YAsO4 (P6222)

YAsO4 was modelled from AlPO4 (P6222) by replacing Al by Y, then replacing P by As.

Structure relaxed by HSE06 in the program VASP. Also run on that structure: SCAN (VASP). Relaxed separately: r2SCAN (VASP) and the machine-learned potential MACE-MPA-0.

Computing times, on virtual CPUs of a shared Intel Xeon server
Method | k-points | One run
HSE06 (VASP) | 3×3×2 | 14 min on 16 CPUs
r2SCAN (VASP) | 4×4×2 | 5.9 min on 2 CPUs
SCAN (VASP) | 4×4×2 | 11 min on 2 CPUs
DD-RSH-CAM (VASP) | 2×2×1 | 6.9 min on 2 CPUs
MACE-MPA-0 | n/a | under 1 s on 1 CPU
One run is the wall time to compute the 18-atom cell from scratch, at fixed geometry with those k-points, plus any analysis of its bands, orbitals and charges, which differs between methods. One run of DD-RSH-CAM (VASP) leaves out the run for its permittivity. Semilocal runs correct the energies, forces and stresses of HSE06 (VASP) for a coarse k-mesh, and a single run's time leaves them out.

A machine-learned potential finds that this structure, once disturbed, distorts and gains at least 5 meV per atom. The HSE06 k-mesh is coarse, which can put its gap about 0.05 eV off.

data_YAsO4
_symmetry_space_group_name_H-M 'P6222'
_symmetry_Int_Tables_number 180
_cell_length_a 5.967
_cell_length_b 5.967
_cell_length_c 13.316
_cell_angle_alpha 90
_cell_angle_beta 90
_cell_angle_gamma 120
loop_
_atom_site_label
_atom_site_fract_x
_atom_site_fract_y
_atom_site_fract_z
O1 0.1875 0.4308 0.2394
Y1 0.5 0 0
As1 0 0.5 0.1667

Y has 4 O at 2.11 Å; As has 4 O at 1.68 Å.

Band gap (eV): HSE06 gives 6.05, r2SCAN gives 4.89, SCAN gives 4.82
Formation energy (eV/atom): HSE06 gives −2.359, r2SCAN gives −2.395, MACE-MPA-0 gives −2.331
Volume per atom (Å³): HSE06 gives 22.81, r2SCAN gives 22.95, MACE-MPA-0 gives 23.64
Harmonic-mean electron mass (m_e): r2SCAN gives 0.650

In HSE06 the gap is direct; the valence edge is mainly O p. The hybrid DD-RSH-CAM in the program VASP disagrees on the band gap, giving 9.01 eV.

A sample of this composition has been made, with a cell that fits I41/a (Ledderboge et al., 2018).

At 0 K, MACE-MPA-0 finds a vibration that is very soft or unstable.